Relaxed structures: Hf2ZrS6

In Hf2ZrS6, a fraction x of the S atoms was replaced by Se. Every composition used one cell of 9 atoms with 6 of these sites, and the atoms and the lattice relaxed.

Hf2ZrS6 (Cm), relaxed in mBEEF (VASP):
{"group": "Cm", "cell": {"a": 18.58, "b": 3.691, "c": 6.063, "beta": 90.05}, "sites": [["Hf", "2a", 0.3363, 0, 0.5013], ["Hf", "2a", 0.4988, 0.5, 0.9995], ["S", "2a", 0.0582, 0.5, 0.7906], ["S", "2a", 0.1059, 0, 0.2748], ["S", "2a", 0.2233, 0, 0.7258], ["S", "2a", 0.2796, 0.5, 0.2759], ["S", "2a", 0.3935, 0.5, 0.7208], ["S", "2a", 0.4404, 0, 0.213], ["Zr", "2a", 0.1639, 0.5, 0.4982]]}

Hf2ZrSeS5 (Cm), relaxed in r2SCAN (our DFT code):
{"group": "Cm", "cell": {"a": 18.92, "b": 3.709, "c": 6.009, "beta": 91.77}, "sites": [["Hf", "2a", 0.3359, 0, 0.4923], ["Hf", "2a", 0.4956, 0.5, 0.0096], ["S", "2a", 0.0539, 0.5, 0.2291], ["S", "2a", 0.2212, 0, 0.2638], ["S", "2a", 0.2836, 0.5, 0.7234], ["S", "2a", 0.389, 0.5, 0.2633], ["S", "2a", 0.4427, 0, 0.7735], ["Se", "2a", 0.1108, 0, 0.7488], ["Zr", "2a", 0.1673, 0.5, 0.4963]]}

Hf2ZrSeS5 (Cm), relaxed in PBEsol (our DFT code):
{"group": "Cm", "cell": {"a": 18.821, "b": 3.648, "c": 5.884, "beta": 92.28}, "sites": [["Hf", "2a", 0.3345, 0, 0.4877], ["Hf", "2a", 0.4955, 0.5, 0.0101], ["S", "2a", 0.0531, 0.5, 0.2405], ["S", "2a", 0.2192, 0, 0.2567], ["S", "2a", 0.2853, 0.5, 0.7311], ["S", "2a", 0.3862, 0.5, 0.25], ["S", "2a", 0.4446, 0, 0.7612], ["Se", "2a", 0.1129, 0, 0.7615], ["Zr", "2a", 0.1688, 0.5, 0.5012]]}

Hf2ZrSeS5 (Cm), relaxed in mBEEF (VASP):
{"group": "Cm", "cell": {"a": 18.753, "b": 3.71, "c": 6.151, "beta": 91.24}, "sites": [["Hf", "2a", 0.0052, 0, 0.9888], ["Hf", "2a", 0.1632, 0.5, 0.5017], ["S", "2a", 0.0612, 0.5, 0.2076], ["S", "2a", 0.1064, 0, 0.7162], ["S", "2a", 0.2181, 0, 0.2846], ["S", "2a", 0.2759, 0.5, 0.7288], ["S", "2a", 0.4426, 0, 0.7919], ["Se", "2a", 0.3938, 0.5, 0.2709], ["Zr", "2a", 0.3337, 0, 0.5094]]}

Hf2ZrSe4S2 (Cm), relaxed in r2SCAN (our DFT code):
{"group": "Cm", "cell": {"a": 19.377, "b": 3.775, "c": 6.145, "beta": 91.62}, "sites": [["Hf", "2a", 0.3348, 0, 0.4985], ["Hf", "2a", 0.4965, 0.5, 0.9831], ["S", "2a", 0.2217, 0, 0.2814], ["S", "2a", 0.4433, 0, 0.7652], ["Se", "2a", 0.0549, 0.5, 0.2245], ["Se", "2a", 0.1099, 0, 0.74], ["Se", "2a", 0.2831, 0.5, 0.7513], ["Se", "2a", 0.388, 0.5, 0.2552], ["Zr", "2a", 0.1679, 0.5, 0.5008]]}

Hf2ZrSe4S2 (Cm), relaxed in PBEsol (our DFT code):
{"group": "Cm", "cell": {"a": 19.281, "b": 3.705, "c": 6.005, "beta": 92.04}, "sites": [["Hf", "2a", 0.3331, 0, 0.4946], ["Hf", "2a", 0.4966, 0.5, 0.9823], ["S", "2a", 0.2201, 0, 0.272], ["S", "2a", 0.4445, 0, 0.7525], ["Se", "2a", 0.0533, 0.5, 0.2377], ["Se", "2a", 0.1125, 0, 0.753], ["Se", "2a", 0.2847, 0.5, 0.7606], ["Se", "2a", 0.3857, 0.5, 0.2425], ["Zr", "2a", 0.1696, 0.5, 0.5048]]}

Hf2ZrSe4S2 (Cm), relaxed in mBEEF (VASP):
{"group": "Cm", "cell": {"a": 19.209, "b": 3.779, "c": 6.3, "beta": 91.15}, "sites": [["Hf", "2a", 0.0041, 0, 0.016], ["Hf", "2a", 0.1643, 0.5, 0.4964], ["S", "2a", 0.0601, 0.5, 0.2151], ["S", "2a", 0.2759, 0.5, 0.7095], ["Se", "2a", 0.1076, 0, 0.7242], ["Se", "2a", 0.2187, 0, 0.2567], ["Se", "2a", 0.3952, 0.5, 0.2809], ["Se", "2a", 0.441, 0, 0.7978], ["Zr", "2a", 0.3331, 0, 0.5035]]}

Hf2ZrSe5S (Cm), relaxed in r2SCAN (our DFT code):
{"group": "Cm", "cell": {"a": 19.49, "b": 3.794, "c": 6.153, "beta": 91.59}, "sites": [["Hf", "2a", 0.3366, 0, 0.5026], ["Hf", "2a", 0.4964, 0.5, 0.9873], ["S", "2a", 0.4431, 0, 0.7707], ["Se", "2a", 0.0543, 0.5, 0.226], ["Se", "2a", 0.1089, 0, 0.7405], ["Se", "2a", 0.2217, 0, 0.257], ["Se", "2a", 0.2827, 0.5, 0.7494], ["Se", "2a", 0.3894, 0.5, 0.2611], ["Zr", "2a", 0.1669, 0.5, 0.5053]]}

Hf2ZrSe5S (Cm), relaxed in PBEsol (our DFT code):
{"group": "Cm", "cell": {"a": 19.383, "b": 3.721, "c": 6.008, "beta": 91.94}, "sites": [["Hf", "2a", 0.3347, 0, 0.4996], ["Hf", "2a", 0.4964, 0.5, 0.9865], ["S", "2a", 0.4444, 0, 0.7579], ["Se", "2a", 0.0532, 0.5, 0.2388], ["Se", "2a", 0.1116, 0, 0.7534], ["Se", "2a", 0.2201, 0, 0.246], ["Se", "2a", 0.284, 0.5, 0.7605], ["Se", "2a", 0.3869, 0.5, 0.2484], ["Zr", "2a", 0.1688, 0.5, 0.509]]}

Hf2ZrSe5S (Cm), relaxed in mBEEF (VASP):
{"group": "Cm", "cell": {"a": 19.307, "b": 3.798, "c": 6.323, "beta": 91.11}, "sites": [["Hf", "2a", 0.3378, 0, 0.508], ["Hf", "2a", 0.4957, 0.5, 0.9878], ["S", "2a", 0.4393, 0, 0.7915], ["Se", "2a", 0.0584, 0.5, 0.203], ["Se", "2a", 0.1036, 0, 0.7191], ["Se", "2a", 0.2244, 0, 0.267], ["Se", "2a", 0.2808, 0.5, 0.7399], ["Se", "2a", 0.3944, 0.5, 0.283], ["Zr", "2a", 0.1656, 0.5, 0.5006]]}

Hf2ZrSe6 (Cm), relaxed in r2SCAN (our DFT code):
{"group": "Cm", "cell": {"a": 19.703, "b": 3.814, "c": 6.176, "beta": 90.69}, "sites": [["Hf", "2a", 0.3335, 0, 0.4917], ["Hf", "2a", 0.4992, 0.5, 0.0003], ["Se", "2a", 0.0541, 0.5, 0.2377], ["Se", "2a", 0.1114, 0, 0.7491], ["Se", "2a", 0.2202, 0, 0.2565], ["Se", "2a", 0.282, 0.5, 0.7427], ["Se", "2a", 0.3876, 0.5, 0.2535], ["Se", "2a", 0.4452, 0, 0.7591], ["Zr", "2a", 0.1668, 0.5, 0.5094]]}

Hf2ZrSe6 (Cm), relaxed in PBEsol (our DFT code):
{"group": "Cm", "cell": {"a": 19.583, "b": 3.739, "c": 6.025, "beta": 91.06}, "sites": [["Hf", "2a", 0.0007, 0, 0.9997], ["Hf", "2a", 0.1684, 0.5, 0.5117], ["Se", "2a", 0.0534, 0.5, 0.2545], ["Se", "2a", 0.1146, 0, 0.7594], ["Se", "2a", 0.2165, 0, 0.2461], ["Se", "2a", 0.2815, 0.5, 0.7545], ["Se", "2a", 0.3865, 0.5, 0.2388], ["Se", "2a", 0.4471, 0, 0.7482], ["Zr", "2a", 0.3312, 0, 0.4871]]}

Hf2ZrSe6 (Cm), relaxed in mBEEF (VASP):
{"group": "Cm", "cell": {"a": 19.587, "b": 3.82, "c": 6.317, "beta": 90.37}, "sites": [["Hf", "2a", 0.3343, 0, 0.4941], ["Hf", "2a", 0.4988, 0.5, 0.0005], ["Se", "2a", 0.0567, 0.5, 0.2198], ["Se", "2a", 0.1081, 0, 0.734], ["Se", "2a", 0.222, 0, 0.2653], ["Se", "2a", 0.281, 0.5, 0.733], ["Se", "2a", 0.3911, 0.5, 0.2705], ["Se", "2a", 0.4422, 0, 0.7764], ["Zr", "2a", 0.1658, 0.5, 0.5065]]}
